Relaxed structures: ZnGeN2

In ZnGeN2, every Zn atom was replaced by Mg or Cd. Each began in the structure of ZnGeN2, and the atoms and the lattice relaxed within its symmetry.

ZnGeN2 (R-3m), relaxed in PBE+D3(BJ) (SIESTA):
{"group": "R-3m", "cell": {"a": 2.979, "c": 15.153}, "sites": [["Ge", "3b", 0, 0, 0.5], ["N", "6c", 0, 0, 0.2411], ["Zn", "3a", 0, 0, 0]]}

MgGeN2 (R-3m), relaxed in PBE+D3(BJ) (SIESTA):
{"group": "R-3m", "cell": {"a": 2.991, "c": 15.005}, "sites": [["Ge", "3b", 0, 0, 0.5], ["Mg", "3a", 0, 0, 0], ["N", "6c", 0, 0, 0.2422]]}

CdGeN2 (R-3m), relaxed in PBE+D3(BJ) (SIESTA):
{"group": "R-3m", "cell": {"a": 3.074, "c": 16.536}, "sites": [["Cd", "3a", 0, 0, 0], ["Ge", "3b", 0, 0, 0.5], ["N", "6c", 0, 0, 0.2325]]}

CdGeN2 (R-3m), held on the lattice of ZnGeN2, relaxed in PBEsol (Quantum ESPRESSO):
{"group": "R-3m", "cell": {"a": 2.954, "c": 15.055}, "sites": [["Cd", "3a", 0, 0, 0], ["Ge", "3b", 0, 0, 0.5], ["N", "6c", 0, 0, 0.2336]]}

CdGeN2 (R-3m), held on the lattice of ZnGeN2, relaxed in PBE+D3(BJ) (SIESTA):
{"group": "R-3m", "cell": {"a": 2.979, "c": 15.152}, "sites": [["Cd", "3a", 0, 0, 0], ["Ge", "3b", 0, 0, 0.5], ["N", "6c", 0, 0, 0.2344]]}
